Relaxed structures: Pb5Sn2S5Se2

In Pb5Sn2S5Se2, every Sn atom was replaced by Mg or Ge. Each began in the structure of Pb5Sn2S5Se2, and the atoms and the lattice relaxed within its symmetry.

Pb5Sn2S5Se2 (R3m), relaxed in HSE06 (our DFT code):
{"group": "R3m", "cell": {"a": 4.23, "c": 72.564}, "sites": [["Pb", "3a", 0, 0, 0.1432], ["Pb", "3a", 0, 0, 0.4292], ["Pb", "3a", 0, 0, 0.5712], ["Pb", "3a", 0, 0, 0.7152], ["Pb", "3a", 0, 0, 0.8572], ["S", "3a", 0, 0, 0.0724], ["S", "3a", 0, 0, 0.2146], ["S", "3a", 0, 0, 0.5005], ["S", "3a", 0, 0, 0.7865], ["S", "3a", 0, 0, 0.9287], ["Se", "3a", 0, 0, 0.3566], ["Se", "3a", 0, 0, 0.6418], ["Sn", "3a", 0, 0, 0.2839], ["Sn", "3a", 0, 0, 0.9989]]}

Pb5Sn2S5Se2 (R3m), relaxed in PBEsol (our DFT code):
{"group": "R3m", "cell": {"a": 4.181, "c": 71.728}, "sites": [["Pb", "3a", 0, 0, 0.1433], ["Pb", "3a", 0, 0, 0.4293], ["Pb", "3a", 0, 0, 0.5713], ["Pb", "3a", 0, 0, 0.7154], ["Pb", "3a", 0, 0, 0.8573], ["S", "3a", 0, 0, 0.0724], ["S", "3a", 0, 0, 0.2146], ["S", "3a", 0, 0, 0.5005], ["S", "3a", 0, 0, 0.7864], ["S", "3a", 0, 0, 0.9287], ["Se", "3a", 0, 0, 0.3564], ["Se", "3a", 0, 0, 0.6416], ["Sn", "3a", 0, 0, 0.2839], ["Sn", "3a", 0, 0, 0.9989]]}

Pb5Sn2S5Se2 (R3m), relaxed in r2SCAN (our DFT code):
{"group": "R3m", "cell": {"a": 4.233, "c": 72.606}, "sites": [["Pb", "3a", 0, 0, 0.1433], ["Pb", "3a", 0, 0, 0.4292], ["Pb", "3a", 0, 0, 0.5713], ["Pb", "3a", 0, 0, 0.7152], ["Pb", "3a", 0, 0, 0.8573], ["S", "3a", 0, 0, 0.0724], ["S", "3a", 0, 0, 0.2146], ["S", "3a", 0, 0, 0.5005], ["S", "3a", 0, 0, 0.7864], ["S", "3a", 0, 0, 0.9288], ["Se", "3a", 0, 0, 0.3564], ["Se", "3a", 0, 0, 0.6417], ["Sn", "3a", 0, 0, 0.284], ["Sn", "3a", 0, 0, 0.9989]]}

Pb5Sn2S5Se2 (R3m), relaxed in AM05 (VASP):
{"group": "R3m", "cell": {"a": 4.188, "c": 71.834}, "sites": [["Pb", "3a", 0, 0, 0.1433], ["Pb", "3a", 0, 0, 0.4293], ["Pb", "3a", 0, 0, 0.5713], ["Pb", "3a", 0, 0, 0.7153], ["Pb", "3a", 0, 0, 0.8573], ["S", "3a", 0, 0, 0.0724], ["S", "3a", 0, 0, 0.2146], ["S", "3a", 0, 0, 0.5005], ["S", "3a", 0, 0, 0.7864], ["S", "3a", 0, 0, 0.9287], ["Se", "3a", 0, 0, 0.3564], ["Se", "3a", 0, 0, 0.6416], ["Sn", "3a", 0, 0, 0.2839], ["Sn", "3a", 0, 0, 0.9989]]}

Pb5Mg2S5Se2 (R3m), relaxed in PBEsol (our DFT code):
{"group": "R3m", "cell": {"a": 4.07, "c": 70.707}, "sites": [["Mg", "3a", 0, 0, 0.0036], ["Mg", "3a", 0, 0, 0.7135], ["Pb", "3a", 0, 0, 0.1406], ["Pb", "3a", 0, 0, 0.289], ["Pb", "3a", 0, 0, 0.4244], ["Pb", "3a", 0, 0, 0.573], ["Pb", "3a", 0, 0, 0.8568], ["S", "3a", 0, 0, 0.0653], ["S", "3a", 0, 0, 0.2146], ["S", "3a", 0, 0, 0.4985], ["S", "3a", 0, 0, 0.7823], ["S", "3a", 0, 0, 0.9308], ["Se", "3a", 0, 0, 0.3582], ["Se", "3a", 0, 0, 0.6494]]}

Pb5Mg2S5Se2 (R3m), relaxed in r2SCAN (our DFT code):
{"group": "R3m", "cell": {"a": 4.104, "c": 71.623}, "sites": [["Mg", "3a", 0, 0, 0.2867], ["Mg", "3a", 0, 0, 0.9962], ["Pb", "3a", 0, 0, 0.1431], ["Pb", "3a", 0, 0, 0.4269], ["Pb", "3a", 0, 0, 0.5756], ["Pb", "3a", 0, 0, 0.7107], ["Pb", "3a", 0, 0, 0.8594], ["S", "3a", 0, 0, 0.0691], ["S", "3a", 0, 0, 0.2179], ["S", "3a", 0, 0, 0.5016], ["S", "3a", 0, 0, 0.7854], ["S", "3a", 0, 0, 0.9349], ["Se", "3a", 0, 0, 0.3505], ["Se", "3a", 0, 0, 0.6419]]}

Pb5Ge2S5Se2 (R3m), unstable to distortion according to a learned potential, relaxed in PBEsol (our DFT code):
{"group": "R3m", "cell": {"a": 4.093, "c": 70.788}, "sites": [["Ge", "3a", 0, 0, 0.2868], ["Ge", "3a", 0, 0, 0.997], ["Pb", "3a", 0, 0, 0.1438], ["Pb", "3a", 0, 0, 0.428], ["Pb", "3a", 0, 0, 0.5755], ["Pb", "3a", 0, 0, 0.7121], ["Pb", "3a", 0, 0, 0.8596], ["S", "3a", 0, 0, 0.0692], ["S", "3a", 0, 0, 0.2168], ["S", "3a", 0, 0, 0.5009], ["S", "3a", 0, 0, 0.7851], ["S", "3a", 0, 0, 0.9328], ["Se", "3a", 0, 0, 0.3512], ["Se", "3a", 0, 0, 0.6412]]}

Pb5Ge2S5Se2 (R3m), unstable to distortion according to a learned potential, relaxed in r2SCAN (our DFT code):
{"group": "R3m", "cell": {"a": 4.136, "c": 72.908}, "sites": [["Ge", "3a", 0, 0, 0.2879], ["Ge", "3a", 0, 0, 0.9983], ["Pb", "3a", 0, 0, 0.1449], ["Pb", "3a", 0, 0, 0.4291], ["Pb", "3a", 0, 0, 0.5765], ["Pb", "3a", 0, 0, 0.7133], ["Pb", "3a", 0, 0, 0.8607], ["S", "3a", 0, 0, 0.0681], ["S", "3a", 0, 0, 0.2155], ["S", "3a", 0, 0, 0.4997], ["S", "3a", 0, 0, 0.7839], ["S", "3a", 0, 0, 0.9313], ["Se", "3a", 0, 0, 0.3505], ["Se", "3a", 0, 0, 0.6402]]}

Pb5Ge2S5Se2 (R3m), unstable to distortion according to a learned potential, relaxed in AM05 (VASP):
{"group": "R3m", "cell": {"a": 4.102, "c": 70.866}, "sites": [["Ge", "3a", 0, 0, 0.2868], ["Ge", "3a", 0, 0, 0.997], ["Pb", "3a", 0, 0, 0.1438], ["Pb", "3a", 0, 0, 0.428], ["Pb", "3a", 0, 0, 0.5755], ["Pb", "3a", 0, 0, 0.7122], ["Pb", "3a", 0, 0, 0.8596], ["S", "3a", 0, 0, 0.0692], ["S", "3a", 0, 0, 0.2167], ["S", "3a", 0, 0, 0.5009], ["S", "3a", 0, 0, 0.7851], ["S", "3a", 0, 0, 0.9327], ["Se", "3a", 0, 0, 0.3512], ["Se", "3a", 0, 0, 0.6411]]}

Pb5Ge2S5Se2 (R3m), held on the lattice of Pb5Sn2S5Se2, relaxed in HSE06 (our DFT code):
{"group": "R3m", "cell": {"a": 4.229, "c": 72.567}, "sites": [["Ge", "3a", 0, 0, 0.0013], ["Ge", "3a", 0, 0, 0.7118], ["Pb", "3a", 0, 0, 0.139], ["Pb", "3a", 0, 0, 0.2862], ["Pb", "3a", 0, 0, 0.4233], ["Pb", "3a", 0, 0, 0.5705], ["Pb", "3a", 0, 0, 0.8548], ["S", "3a", 0, 0, 0.0692], ["S", "3a", 0, 0, 0.2164], ["S", "3a", 0, 0, 0.5007], ["S", "3a", 0, 0, 0.785], ["S", "3a", 0, 0, 0.9321], ["Se", "3a", 0, 0, 0.3601], ["Se", "3a", 0, 0, 0.6496]]}

Pb5Ge2S5Se2 (R3m), held on the lattice of Pb5Sn2S5Se2, relaxed in PBEsol (our DFT code):
{"group": "R3m", "cell": {"a": 4.181, "c": 71.727}, "sites": [["Ge", "3a", 0, 0, 0.0021], ["Ge", "3a", 0, 0, 0.7125], ["Pb", "3a", 0, 0, 0.1397], ["Pb", "3a", 0, 0, 0.2869], ["Pb", "3a", 0, 0, 0.4239], ["Pb", "3a", 0, 0, 0.5712], ["Pb", "3a", 0, 0, 0.8555], ["S", "3a", 0, 0, 0.0683], ["S", "3a", 0, 0, 0.2157], ["S", "3a", 0, 0, 0.4999], ["S", "3a", 0, 0, 0.7841], ["S", "3a", 0, 0, 0.9314], ["Se", "3a", 0, 0, 0.3595], ["Se", "3a", 0, 0, 0.6492]]}

Pb5Ge2S5Se2 (R3m), held on the lattice of Pb5Sn2S5Se2, relaxed in r2SCAN (our DFT code):
{"group": "R3m", "cell": {"a": 4.233, "c": 72.598}, "sites": [["Ge", "3a", 0, 0, 0.2882], ["Ge", "3a", 0, 0, 0.9987], ["Pb", "3a", 0, 0, 0.1452], ["Pb", "3a", 0, 0, 0.4295], ["Pb", "3a", 0, 0, 0.5767], ["Pb", "3a", 0, 0, 0.7138], ["Pb", "3a", 0, 0, 0.8609], ["S", "3a", 0, 0, 0.0679], ["S", "3a", 0, 0, 0.215], ["S", "3a", 0, 0, 0.4993], ["S", "3a", 0, 0, 0.7836], ["S", "3a", 0, 0, 0.9307], ["Se", "3a", 0, 0, 0.3505], ["Se", "3a", 0, 0, 0.6399]]}
